Relaxed structures: CSi4

Biaxial strain was applied to CSi4 in the (001) plane. Positive strain is tensile. The atoms and the rest of the lattice relaxed, so that the only stress is the imposed one.

CSi4 (Imm2), +1.5% biaxial strain in the (001) plane, relaxed in r2SCAN (VASP):
{"group": "Imm2", "cell": {"a": 3.552, "b": 17.893, "c": 4.99}, "sites": [["C", "4d", 0, 0.4078, 0.2518], ["Si", "2a", 0, 0, 0.2489], ["Si", "2b", 0, 0.5, 0.4573], ["Si", "4d", 0, 0.0993, 0.5498], ["Si", "4d", 0, 0.2005, 0.254], ["Si", "4d", 0, 0.3186, 0.4663]]}

CSi4 (Imm2), +1.5% biaxial strain in the (001) plane, relaxed in PBEsol (VASP):
{"group": "Imm2", "cell": {"a": 3.531, "b": 17.873, "c": 4.981}, "sites": [["C", "4d", 0, 0.4082, 0.7501], ["Si", "2a", 0, 0, 0.7514], ["Si", "2b", 0, 0.5, 0.5449], ["Si", "4d", 0, 0.0993, 0.4479], ["Si", "4d", 0, 0.2009, 0.7437], ["Si", "4d", 0, 0.3195, 0.5352]]}

CSi4 (Imm2), +3% biaxial strain in the (001) plane, relaxed in r2SCAN (VASP):
{"group": "Imm2", "cell": {"a": 3.605, "b": 18.158, "c": 4.937}, "sites": [["C", "4d", 0, 0.0922, 0.7474], ["Si", "2a", 0, 0, 0.5424], ["Si", "2b", 0, 0.5, 0.7511], ["Si", "4d", 0, 0.1812, 0.5332], ["Si", "4d", 0, 0.2992, 0.7466], ["Si", "4d", 0, 0.4006, 0.451]]}

CSi4 (Imm2), +3% biaxial strain in the (001) plane, relaxed in PBEsol (VASP):
{"group": "Imm2", "cell": {"a": 3.584, "b": 18.137, "c": 4.918}, "sites": [["C", "4d", 0, 0.0918, 0.7495], ["Si", "2a", 0, 0, 0.5449], ["Si", "2b", 0, 0.5, 0.7514], ["Si", "4d", 0, 0.1804, 0.5347], ["Si", "4d", 0, 0.2988, 0.7441], ["Si", "4d", 0, 0.4007, 0.4486]]}

CSi4 (Imm2), +4.5% biaxial strain in the (001) plane, relaxed in r2SCAN (VASP):
{"group": "Imm2", "cell": {"a": 3.657, "b": 18.422, "c": 4.882}, "sites": [["C", "4d", 0, 0.0923, 0.7466], ["Si", "2a", 0, 0, 0.5421], ["Si", "2b", 0, 0.5, 0.7512], ["Si", "4d", 0, 0.1811, 0.5328], ["Si", "4d", 0, 0.299, 0.7472], ["Si", "4d", 0, 0.4006, 0.4517]]}

CSi4 (Imm2), +4.5% biaxial strain in the (001) plane, relaxed in PBEsol (VASP):
{"group": "Imm2", "cell": {"a": 3.636, "b": 18.401, "c": 4.854}, "sites": [["C", "4d", 0, 0.0919, 0.7489], ["Si", "2a", 0, 0, 0.5449], ["Si", "2b", 0, 0.5, 0.7515], ["Si", "4d", 0, 0.1802, 0.5344], ["Si", "4d", 0, 0.2985, 0.7444], ["Si", "4d", 0, 0.4006, 0.449]]}

CSi4 (Imm2), +4.5% biaxial strain in the (001) plane, other dimensions held, relaxed in r2SCAN (VASP):
{"group": "Imm2", "cell": {"a": 3.657, "b": 18.422, "c": 5.043}, "sites": [["C", "4d", 0, 0.4076, 0.7451], ["Si", "2a", 0, 0, 0.7512], ["Si", "2b", 0, 0.5, 0.541], ["Si", "4d", 0, 0.0993, 0.4524], ["Si", "4d", 0, 0.2003, 0.7488], ["Si", "4d", 0, 0.3184, 0.5326]]}

CSi4 (Imm2), +4.5% biaxial strain in the (001) plane, other dimensions held, relaxed in PBEsol (VASP):
{"group": "Imm2", "cell": {"a": 3.636, "b": 18.401, "c": 5.044}, "sites": [["C", "4d", 0, 0.092, 0.7469], ["Si", "2a", 0, 0, 0.5433], ["Si", "2b", 0, 0.5, 0.7516], ["Si", "4d", 0, 0.1809, 0.5346], ["Si", "4d", 0, 0.2995, 0.7464], ["Si", "4d", 0, 0.4009, 0.4497]]}
